Computed properties of Nb3Co4Al (P4/mmm)

Nb3Co4Al was modelled from Ti3Co4Al (P4/mmm) by replacing Ti by Nb.

We optimised the atoms and lattice with plane-wave r2SCAN in VASP, keeping the symmetry. We then ran rev-vdW-DF2+SOC (VASP) on the result. For comparison we relaxed it with PBEsol (VASP) and the machine-learned potential MACE-MPA-0.

Computing times, on virtual CPUs of a shared Intel Xeon server
Method | k-points | One run
r2SCAN (VASP) | 9×9×6 | not given
PBEsol (VASP) | 9×9×6 | not given
rev-vdW-DF2+SOC (VASP) | 9×9×6 | not given
SCAN (VASP) | 9×9×6 | not given
MS0 (VASP) | 9×9×6 | not given
MACE-MPA-0 | n/a | under 1 s on 1 CPU
PBEsol+DMFT (w2dynamics) | 10×10×6 | 19 min on 16 CPUs
One run is the wall time to compute the 8-atom cell from scratch, at fixed geometry with those k-points, plus any analysis of its bands, orbitals and charges, which differs between methods. DMFT's k-points and times are for primitive cells, which can have fewer atoms, and one run covers its bands and all the iterations of its loop.

The properties listed below are for a state with no moment on Co. The density of states is a broadened average over interpolated bands, and can be 20% or more from the value at the Fermi level itself.

The crystal is tetragonal (P4/mmm). Its primitive cell in JSON:
{"lattice_angstrom": [[3.953, 0.0, 0.0], [0.0, 3.953, 0.0], [0.0, 0.0, 6.7872]], "species": ["Al", "Nb", "Nb", "Nb", "Co", "Co", "Co", "Co"], "fractional": [[0.5, 0.5, 0.5], [0.0, 0.0, 0.0], [0.0, 0.0, 0.5], [0.5, 0.5, 0.0], [0.0, 0.5, 0.2754], [0.0, 0.5, 0.7246], [0.5, 0.0, 0.2754], [0.5, 0.0, 0.7246]]}

Property | Method and value
Formation energy (eV/atom) | r2SCAN gives −0.172, PBEsol gives −0.281, MACE-MPA-0 gives −0.246
Volume per atom (Å³) | r2SCAN gives 13.26, PBEsol gives 13.05, MACE-MPA-0 gives 13.70
Bulk modulus (GPa) | MACE-MPA-0 gives 206
Density of states at E_F (states/eV per atom) | r2SCAN gives 0.57, PBEsol gives 0.67, rev-vdW-DF2+SOC gives 0.67

It has no band gap in r2SCAN, and the states at the Fermi level are mainly Co d and Nb d. MS0 in the program VASP disagrees on the density of states at E_F, giving 0.38 states/eV per atom. Dynamical mean-field theory (PBEsol+DMFT in w2dynamics; U = 7.3 eV and J = 0.88 eV on Co d; U = 3 eV and J = 0.48 eV on Nb d) describes the paramagnet at 600 K. Such results depend on U and J. The paramagnet is a Fermi liquid. It has a mass enhancement of 1.4 and no large unscreened d moment.

At 0 K, MACE-MPA-0 finds no imaginary vibration in a supercell of 64 atoms.